Relaxed structures: Cs2SnCl6

Biaxial strain was applied to Cs2SnCl6 in the (110) plane. Positive strain is tensile. The atoms and the rest of the lattice relaxed, so that the only stress is the imposed one.

Cs2SnCl6 (Fm-3m), -1% biaxial strain in the (110) plane, relaxed in PBE:
{"group": "Immm", "cell": {"a": 7.532, "b": 7.667, "c": 10.652}, "sites": [["Cl", "4i", 0, 0, 0.2324], ["Cl", "8n", 0.2325, 0.2288, 0], ["Cs", "4j", 0, 0.5, 0.2484], ["Sn", "2a", 0, 0, 0]]}

Cs2SnCl6 (Fm-3m), -2% biaxial strain in the (110) plane, relaxed in PBE:
{"group": "Immm", "cell": {"a": 7.456, "b": 7.736, "c": 10.545}, "sites": [["Cl", "4i", 0, 0, 0.2345], ["Cl", "8n", 0.2346, 0.2271, 0], ["Cs", "4j", 0, 0.5, 0.2467], ["Sn", "2a", 0, 0, 0]]}

Cs2SnCl6 (Fm-3m), -3% biaxial strain in the (110) plane, relaxed in PBE:
{"group": "Immm", "cell": {"a": 7.38, "b": 7.813, "c": 10.437}, "sites": [["Cl", "4i", 0, 0, 0.2367], ["Cl", "8n", 0.2367, 0.2251, 0], ["Cs", "4j", 0, 0.5, 0.2447], ["Sn", "2a", 0, 0, 0]]}

Cs2SnCl6 (Fm-3m), -3% biaxial strain in the (110) plane, other dimensions held, relaxed in PBE:
{"group": "Immm", "cell": {"a": 7.38, "b": 7.608, "c": 10.437}, "sites": [["Cl", "4i", 0, 0, 0.2368], ["Cl", "8n", 0.2367, 0.2305, 0], ["Cs", "4j", 0, 0.5, 0.2469], ["Sn", "2a", 0, 0, 0]]}
